Crystal record: ZrTa2WC4 (R3m)

The starting structure is that of ZrNb2VC4 (R3m), with V replaced by W and Nb replaced by Ta.

Method
Our DFT code relaxed the cell in r2SCAN, with our DFT code's soft PAW datasets, plane waves to 500 eV, Gaussian smearing of 0.1 eV. A copy was also relaxed with PBEsol (our DFT code) and the machine-learned potential MACE-MPA-0.

Computing times, on virtual CPUs of a shared AMD EPYC server
Method | k-points | One run
r2SCAN (our DFT code) | 13×13×13 | 2.5 min on 1 CPU
r2SCAN (VASP) | 13×13×13 | not given
PBEsol (our DFT code) | 13×13×13 | 96 s on 1 CPU
OFR2 (VASP) | 13×13×13 | not given
r2SCAN+D3(BJ)-ATM (our DFT code) | 13×13×13 | 1.9 min on 1 CPU
HSE06 (our DFT code) | 12×12×12 | 58 s on 16 CPUs
HSE03 (our DFT code) | 12×12×12 | 71 s on 16 CPUs
MACE-MPA-0 | n/a | under 1 s on 1 CPU
One run is the wall time to compute the 8-atom cell from scratch, at fixed geometry with those k-points, plus any analysis of its bands, orbitals and charges, which differs between methods.

The formation energy's elemental references include diamond-cubic C. The density of states is a broadened average over interpolated bands, and can be 20% or more from the value at the Fermi level itself.

Structure
The crystal is trigonal (R3m). Its primitive cell in extended XYZ format, in Å:
8
Lattice="1.5877 2.75 0 -1.5877 2.75 0 0 -1.8333 10.3646" pbc="T T T"
C 0 1.833 5.267
C 0 0 7.826
C 0 0 0.005
C 0 3.667 2.444
Zr 0 0 3.855
Ta 0 3.667 6.532
Ta 0 1.833 9.1
W 0 1.833 1.247

Properties
Property | r2SCAN | PBEsol | MACE-MPA-0
Formation energy (eV/atom) | −0.618 | −0.571 | −0.534
Volume per atom (Å³) | 11.31 | 11.12 | 11.36
Bulk modulus (GPa) | n/a | 327 | 354
Density of states at E_F (states/eV per atom) | 0.30 | 0.31 | n/a
Shear modulus (GPa) | n/a | 215 | 190
Debye temperature from elasticity (K) | n/a | 606 | 574
Highest phonon at Γ (cm⁻¹) | n/a | 682 | 661

It has no band gap in r2SCAN, and the states at the Fermi level are mainly Ta d and W d. It has none in HSE06 or HSE03 either.

Stability
At 0 K, PBEsol finds no imaginary vibration at the zone centre, though MACE-MPA-0 finds it unstable, with imaginary vibration in a supercell of 32 atoms (down to 33i cm⁻¹).